Computed properties of Ba2SrPb3O9 (Pm)

Ba2SrPb3O9 was derived from Ba2SrTi3O9 (Pm; itself made from BaTiO3 by substitution) by replacing Ti by Pb.

PBEsol: plane-wave DFT, gave the structure
MACE-MPA-0: machine-learned potential, relaxed for itself

Computing times, on virtual CPUs of a shared Intel Xeon (Granite Rapids) server
Method | k-points | One run
PBEsol | 8×8×3 | 2.6 min on 1 CPU
r2SCAN | 8×8×3 | 4 min on 2 CPUs
MACE-MPA-0 | n/a | under 1 s on 1 CPU
One run is the wall time to compute the 15-atom cell from scratch, at fixed geometry with those k-points, plus any analysis of its bands, orbitals and charges, which differs between methods.

A machine-learned potential finds that this structure, once disturbed, distorts and gains at least 7 meV per atom. The density of states is a broadened average over interpolated bands, and can be 20% or more from the value at the Fermi level itself.

The crystal is monoclinic (Pm). Its primitive cell in POSCAR format:
Ba2SrPb3O9
1.0
-0.0342 0 -4.2963
0 4.2645 0
12.7784 0 0.0638
O Pb Sr Ba
9 3 1 2
Direct
0.9822 0.5 0.8401
0.3957 0.5 0.667
0.4429 0 0.8298
0.0156 0.5 0.4898
0.5007 0.5 0.3358
0.5422 0 0.5295
0.9977 0.5 0.1688
0.4805 0.5 0.9998
0.4921 0 0.1753
0.4914 0.5 0.831
0.5202 0.5 0.5031
0.499 0.5 0.1665
0.0729 0 0.6597
0.0023 0 0.9947
0.0042 0 0.329

At 0 K, MACE-MPA-0 finds it unstable, with imaginary vibration in a supercell of 60 atoms (down to 142i cm⁻¹). r2SCAN in a DFT program relaxes the crystal into a higher symmetry, or very nearly so.

Property | PBEsol | MACE-MPA-0
Formation energy (eV/atom) | −1.727 | −1.814
Volume per atom (Å³) | 15.61 | 16.31
Bulk modulus (GPa) | n/a | 91
Density of states within 0.4 eV of E_F (states/eV per atom) | 0.42 | n/a

It has no band gap in PBEsol, and the states at the Fermi level are mainly O p.